Relaxed structures: Ba2CoTaO6

In Ba2CoTaO6, one Ta atom in 4 was replaced by Sn, Hf or W. All runs used one cell of 40 atoms, in which the atoms and the lattice relaxed.

Ba2CoTaO6 (Fm-3m), relaxed in PBEsol:
{"group": "Fm-3m", "cell": {"a": 7.893}, "sites": [["Ba", "8c", 0.25, 0.25, 0.25], ["Co", "4a", 0, 0, 0], ["O", "24e", 0, 0, 0.2472], ["Ta", "4b", 0, 0, 0.5]]}

Ba2CoTaO6 (Fm-3m), relaxed in r2SCAN:
{"group": "Fm-3m", "cell": {"a": 7.953}, "sites": [["Ba", "8c", 0.25, 0.25, 0.25], ["Co", "4a", 0, 0, 0], ["O", "24e", 0, 0, 0.2485], ["Ta", "4b", 0, 0, 0.5]]}

Sn substituting for Ta in Ba2CoTaO6 (Fm-3m), 1 in 4, spin-polarized, relaxed in PBEsol:
{"group": "Pm-3m", "cell": {"a": 7.909}, "sites": [["Ba", "8g", 0.2513, 0.2513, 0.2513], ["Co", "1a", 0, 0, 0], ["Co", "3c", 0, 0.5, 0.5], ["O", "6e", 0, 0, 0.2475], ["O", "6f", 0.2405, 0.5, 0.5], ["O", "12h", 0, 0.2527, 0.5], ["Sn", "1b", 0.5, 0.5, 0.5], ["Ta", "3d", 0, 0, 0.5]]}

Sn substituting for Ta in Ba2CoTaO6 (Fm-3m), 1 in 4, spin-polarized, relaxed in r2SCAN (doubtful):
{"group": "Pm-3m", "cell": {"a": 8.091}, "sites": [["Ba", "8g", 0.2502, 0.2502, 0.2502], ["Co", "1a", 0, 0, 0], ["Co", "3c", 0, 0.5, 0.5], ["O", "6e", 0, 0, 0.2493], ["O", "6f", 0.2418, 0.5, 0.5], ["O", "12h", 0, 0.2444, 0.5], ["Sn", "1b", 0.5, 0.5, 0.5], ["Ta", "3d", 0, 0, 0.5]]}

Hf substituting for Ta in Ba2CoTaO6 (Fm-3m), 1 in 4, spin-polarized, relaxed in PBEsol:
{"group": "Pm-3m", "cell": {"a": 7.908}, "sites": [["Ba", "8g", 0.2507, 0.2507, 0.2507], ["Co", "1a", 0, 0, 0], ["Co", "3c", 0, 0.5, 0.5], ["Hf", "1b", 0.5, 0.5, 0.5], ["O", "6e", 0, 0, 0.2475], ["O", "6f", 0.2391, 0.5, 0.5], ["O", "12h", 0, 0.2526, 0.5], ["Ta", "3d", 0, 0, 0.5]]}

Hf substituting for Ta in Ba2CoTaO6 (Fm-3m), 1 in 4, spin-polarized, relaxed in r2SCAN (doubtful):
{"group": "Pm-3m", "cell": {"a": 8.099}, "sites": [["Ba", "8g", 0.2493, 0.2493, 0.2493], ["Co", "1a", 0, 0, 0], ["Co", "3c", 0, 0.5, 0.5], ["Hf", "1b", 0.5, 0.5, 0.5], ["O", "6e", 0, 0, 0.2494], ["O", "6f", 0.2412, 0.5, 0.5], ["O", "12h", 0, 0.2441, 0.5], ["Ta", "3d", 0, 0, 0.5]]}

W substituting for Ta in Ba2CoTaO6 (Fm-3m), 1 in 4, spin-polarized, relaxed in PBEsol:
{"group": "Pm-3m", "cell": {"a": 8.026}, "sites": [["Ba", "8g", 0.2496, 0.2496, 0.2496], ["Co", "1a", 0, 0, 0], ["Co", "3c", 0, 0.5, 0.5], ["O", "6e", 0, 0, 0.2525], ["O", "6f", 0.2599, 0.5, 0.5], ["O", "12h", 0, 0.2487, 0.5], ["Ta", "3d", 0, 0, 0.5], ["W", "1b", 0.5, 0.5, 0.5]]}

W substituting for Ta in Ba2CoTaO6 (Fm-3m), 1 in 4, spin-polarized, relaxed in r2SCAN:
{"group": "Pm-3m", "cell": {"a": 8.085}, "sites": [["Ba", "8g", 0.2501, 0.2501, 0.2501], ["Co", "1a", 0, 0, 0], ["Co", "3c", 0, 0.5, 0.5], ["O", "6e", 0, 0, 0.2533], ["O", "6f", 0.2618, 0.5, 0.5], ["O", "12h", 0, 0.2475, 0.5], ["Ta", "3d", 0, 0, 0.5], ["W", "1b", 0.5, 0.5, 0.5]]}
